Relaxed structures: SnC

In SnC, one Sn atom in 15 (site 1 of 5) was replaced by Ga or Sb. All runs used one cell of 30 atoms, in which the atoms and the lattice relaxed.

SnC (P3m1), relaxed in r2SCAN+D3(BJ) (VASP):
{"group": "P3m1", "cell": {"a": 3.564, "c": 14.561}, "sites": [["C", "1a", 0, 0, 0.0498], ["C", "1a", 0, 0, 0.4501], ["C", "1b", "1/3", "2/3", 0.2499], ["C", "1b", "1/3", "2/3", 0.85], ["C", "1c", "2/3", "1/3", 0.65], ["Sn", "1a", 0, 0, 0.2], ["Sn", "1a", 0, 0, 0.6001], ["Sn", "1b", "1/3", "2/3", 0.0001], ["Sn", "1b", "1/3", "2/3", 0.4], ["Sn", "1c", "2/3", "1/3", 0.8001]]}

Ga substituting for Sn (site 1 of 5) in SnC (P3m1), 1 in 15, spin-polarized, relaxed in PBEsol (VASP):
{"group": "P31m", "cell": {"a": 6.127, "c": 14.472}, "sites": [["C", "1a", 0, 0, 0.0493], ["C", "1a", 0, 0, 0.4573], ["C", "2b", "1/3", "2/3", 0.0504], ["C", "2b", "1/3", "2/3", 0.4504], ["C", "3c", 0, 0.3191, 0.6469], ["C", "3c", 0, 0.6653, 0.8491], ["C", "3c", 0, 0.6676, 0.2513], ["Ga", "1a", 0, 0, 0.5997], ["Sn", "1a", 0, 0, 0.2002], ["Sn", "2b", "1/3", "2/3", 0.2014], ["Sn", "2b", "1/3", "2/3", 0.6008], ["Sn", "3c", 0, 0.331, 0.7966], ["Sn", "3c", 0, 0.666, 0.999], ["Sn", "3c", 0, 0.671, 0.403]]}

Ga substituting for Sn (site 1 of 5) in SnC (P3m1), 1 in 15, spin-polarized, relaxed in r2SCAN+D3(BJ) (VASP):
{"group": "P31m", "cell": {"a": 6.14, "c": 14.498}, "sites": [["C", "1a", 0, 0, 0.0494], ["C", "1a", 0, 0, 0.4572], ["C", "2b", "1/3", "2/3", 0.0505], ["C", "2b", "1/3", "2/3", 0.4503], ["C", "3c", 0, 0.3189, 0.6468], ["C", "3c", 0, 0.6652, 0.8491], ["C", "3c", 0, 0.6676, 0.2513], ["Ga", "1a", 0, 0, 0.5993], ["Sn", "1a", 0, 0, 0.2002], ["Sn", "2b", "1/3", "2/3", 0.2015], ["Sn", "2b", "1/3", "2/3", 0.6007], ["Sn", "3c", 0, 0.3309, 0.7966], ["Sn", "3c", 0, 0.666, 0.9992], ["Sn", "3c", 0, 0.6709, 0.4029]]}

Sb substituting for Sn (site 1 of 5) in SnC (P3m1), 1 in 15, relaxed in PBEsol (VASP):
{"group": "P31m", "cell": {"a": 6.179, "c": 14.544}, "sites": [["C", "1a", 0, 0, 0.5486], ["C", "1a", 0, 0, 0.9506], ["C", "2b", "1/3", "2/3", 0.5503], ["C", "2b", "1/3", "2/3", 0.9502], ["C", "3c", 0, 0.3327, 0.75], ["C", "3c", 0, 0.3339, 0.1504], ["C", "3c", 0, 0.6699, 0.3503], ["Sb", "1a", 0, 0, 0.4], ["Sn", "1a", 0, 0, 0.8003], ["Sn", "2b", "1/3", "2/3", 0.4012], ["Sn", "2b", "1/3", "2/3", 0.7999], ["Sn", "3c", 0, 0.3337, 0.9996], ["Sn", "3c", 0, 0.3351, 0.6002], ["Sn", "3c", 0, 0.6674, 0.1986]]}

Sb substituting for Sn (site 1 of 5) in SnC (P3m1), 1 in 15, relaxed in r2SCAN+D3(BJ) (VASP):
{"group": "P31m", "cell": {"a": 6.187, "c": 14.579}, "sites": [["C", "1a", 0, 0, 0.0493], ["C", "1a", 0, 0, 0.4519], ["C", "2b", "1/3", "2/3", 0.0498], ["C", "2b", "1/3", "2/3", 0.4499], ["C", "3c", 0, 0.3286, 0.6494], ["C", "3c", 0, 0.6663, 0.8496], ["C", "3c", 0, 0.6674, 0.2501], ["Sb", "1a", 0, 0, 0.5999], ["Sn", "1a", 0, 0, 0.1996], ["Sn", "2b", "1/3", "2/3", 0.2001], ["Sn", "2b", "1/3", "2/3", 0.5991], ["Sn", "3c", 0, 0.3328, 0.8012], ["Sn", "3c", 0, 0.665, 0.3999], ["Sn", "3c", 0, 0.6663, 0.0003]]}
